BaAgAu2Zn (I-4m2)

BaAgAu2Zn was derived from BaMgAu2Zn (I-4m2) by replacing Mg by Ag.

Our DFT code relaxed the cell in r2SCAN, with our DFT code's soft PAW datasets, plane waves to 500 eV, Gaussian smearing of 0.1 eV. A copy was also relaxed with the hybrid HSE06 (our DFT code).

Computing times, on virtual CPUs of a shared AMD EPYC server
Method | k-points | One run
r2SCAN (our DFT code) | 9×9×9 | 92 s on 1 CPU
r2SCAN+SOC (our DFT code) | 9×9×9 | 2.5 min on 1 CPU
HSE06 (our DFT code) | 7×7×7 | 49 s on 6 CPUs
HSE12s+SOC (our DFT code) | 7×7×7 | 3.1 min on 16 CPUs
One run is the wall time to compute the 5-atom cell from scratch, at fixed geometry with those k-points, plus any analysis of its bands, orbitals and charges, which differs between methods.

The plasma energy is the unscreened one, from the bands' slopes on the Fermi surface, which was sampled on a fine grid of its own, and not on the k-mesh. It is not the plasmon's energy, which is shifted by transitions between bands. Among metals that have been measured, Drude fits to optical data mostly come within 10% of such values for simple and noble metals. They are up to about 40% lower for transition metals and their compounds, and lower still for strongly correlated ones. The mean over directions is a root mean square. Spin-orbit coupling can matter with Au: in tests on metals with 5d elements, it lowered the plasma energy by 5% typically and 17% at most. The product ρλ of resistivity and mean free path follows from the Fermi surface alone, which was sampled on a fine grid of its own, and not on the k-mesh. It assumes one mean free path λ for all electrons, and gives neither ρ nor λ by itself. The smaller it is, the less resistivity a thin film's or wire's surfaces add. As a guide to real films it is rough: among metals that have been measured, fits to resistivity against thickness match it for some, and are larger for most, at times tenfold. The mean over directions is a harmonic one. Spin-orbit coupling can matter with Au: in tests on W and Pt, it raised ρλ by 10 to 25%. HSE06 tends to make a metal's bands too wide and its moments too large, so a GGA is often nearer to measurement.

The crystal is tetragonal (I-4m2). Its primitive cell in JSON:
{"lattice_angstrom": [[-4.4805, 0.0, 0.0], [0.0, 4.4805, 0.0], [2.2402, -2.2402, -5.9058]], "species": ["Ag", "Zn", "Ba", "Au", "Au"], "fractional": [[0.25, 0.75, 0.5], [0.75, 0.25, 0.5], [0.0, 0.0, 0.0], [0.6176, 0.6176, 0.2352], [0.3824, 0.3824, 0.7648]]}

Method | Formation energy (eV/atom) | Volume per atom (Å³) | Drude plasma energy (mean over directions), in eV | Resistivity times mean free path, ρλ (mean over directions), in 10⁻¹⁶ Ω m²
r2SCAN | −0.456 | 23.71 | 4.91 | 15.7
HSE06 | −0.405 | 24.16 | n/a | n/a

It has no band gap in r2SCAN. It has none in HSE06 or HSE12s+SOC either. Local-orbital LDA in the program SIESTA disagrees on the volume per atom, giving 21.75 Å³. Local-orbital rev-vdW-DF2 in the program CP2K has no result, as it failed a test of convergence.

At 0 K, PBEsol in our DFT code finds an imaginary vibration in a supercell of 135 atoms, which may only come from too few k-points, though PBEsol in the program VASP finds no imaginary vibration at the zone centre.